Relaxed structures: SiC

A uniaxial stress strained SiC along [11-20]. Positive strain is tensile. The atoms and the rest of the lattice relaxed, so that the only stress is the imposed one.

SiC (P63mc), -2% uniaxial strain along [11-20], relaxed in PBEsol (GPAW):
{"group": "Cmc2_1", "cell": {"a": 3.022, "b": 5.364, "c": 10.111}, "sites": [["C", "4a", 0, 0.0001, 0.9993], ["C", "4a", 0, 0.3293, 0.2499], ["Si", "4a", 0, 0.0016, 0.8124], ["Si", "4a", 0, 0.3311, 0.0624]]}

SiC (P63mc), -1% uniaxial strain along [11-20], relaxed in PBEsol (GPAW):
{"group": "Cmc2_1", "cell": {"a": 3.053, "b": 5.352, "c": 10.103}, "sites": [["C", "4a", 0, 0, 0.9994], ["C", "4a", 0, 0.3313, 0.25], ["Si", "4a", 0, 0.0008, 0.8122], ["Si", "4a", 0, 0.3322, 0.0623]]}

SiC (P63mc), +1% uniaxial strain along [11-20], relaxed in PBEsol (GPAW):
{"group": "Cmc2_1", "cell": {"a": 3.114, "b": 5.329, "c": 10.085}, "sites": [["C", "4a", 0, 0, 0.9997], ["C", "4a", 0, 0.3354, 0.7503], ["Si", "4a", 0, 0.0009, 0.812], ["Si", "4a", 0, 0.3344, 0.562]]}

SiC (P63mc), +2% uniaxial strain along [11-20], relaxed in PBEsol (GPAW):
{"group": "Cmc2_1", "cell": {"a": 3.145, "b": 5.316, "c": 10.076}, "sites": [["C", "4a", 0, 0, 0.4998], ["C", "4a", 0, 0.3374, 0.7505], ["Si", "4a", 0, 0.0018, 0.8118], ["Si", "4a", 0, 0.3356, 0.5619]]}

SiC (P63mc), +2% uniaxial strain along [11-20], other dimensions held, relaxed in PBEsol (GPAW):
{"group": "Cmc2_1", "cell": {"a": 3.145, "b": 5.341, "c": 10.094}, "sites": [["C", "4a", 0, 0, 0.4998], ["C", "4a", 0, 0.3366, 0.7505], ["Si", "4a", 0, 0.0014, 0.8118], ["Si", "4a", 0, 0.3351, 0.5619]]}
